Relaxed structures: VSe2

Hydrostatic pressure was applied to VSe2. The atoms and the lattice relaxed at each pressure.

VSe2 (P-3m1), spin-polarized, relaxed in rVV10 (our DFT code):
{"group": "P-3m1", "cell": {"a": 3.415, "c": 6.179}, "sites": [["Se", "2d", "1/3", "2/3", 0.2539], ["V", "1a", 0, 0, 0]]}

VSe2 (P-3m1), at 0.5 GPa, spin-polarized, relaxed in rVV10 (our DFT code):
{"group": "P-3m1", "cell": {"a": 3.406, "c": 6.13}, "sites": [["Se", "2d", "1/3", "2/3", 0.256], ["V", "1a", 0, 0, 0]]}

VSe2 (P-3m1), at 1 GPa, spin-polarized, relaxed in rVV10 (our DFT code):
{"group": "P-3m1", "cell": {"a": 3.398, "c": 6.087}, "sites": [["Se", "2d", "1/3", "2/3", 0.2578], ["V", "1a", 0, 0, 0]]}

VSe2 (P-3m1), at 1 GPa, spin-polarized, relaxed in r2SCAN+D3(BJ) (VASP):
{"group": "P-3m1", "cell": {"a": 3.391, "c": 5.967}, "sites": [["Se", "2d", "1/3", "2/3", 0.2562], ["V", "1a", 0, 0, 0]]}

VSe2 (P-3m1), at 1.5 GPa, spin-polarized, relaxed in rVV10 (our DFT code):
{"group": "P-3m1", "cell": {"a": 3.39, "c": 6.05}, "sites": [["Se", "2d", "1/3", "2/3", 0.2595], ["V", "1a", 0, 0, 0]]}

VSe2 (P-3m1), at 1.5 GPa, spin-polarized, relaxed in r2SCAN+D3(BJ) (VASP):
{"group": "P-3m1", "cell": {"a": 3.386, "c": 5.912}, "sites": [["Se", "2d", "1/3", "2/3", 0.2583], ["V", "1a", 0, 0, 0]]}
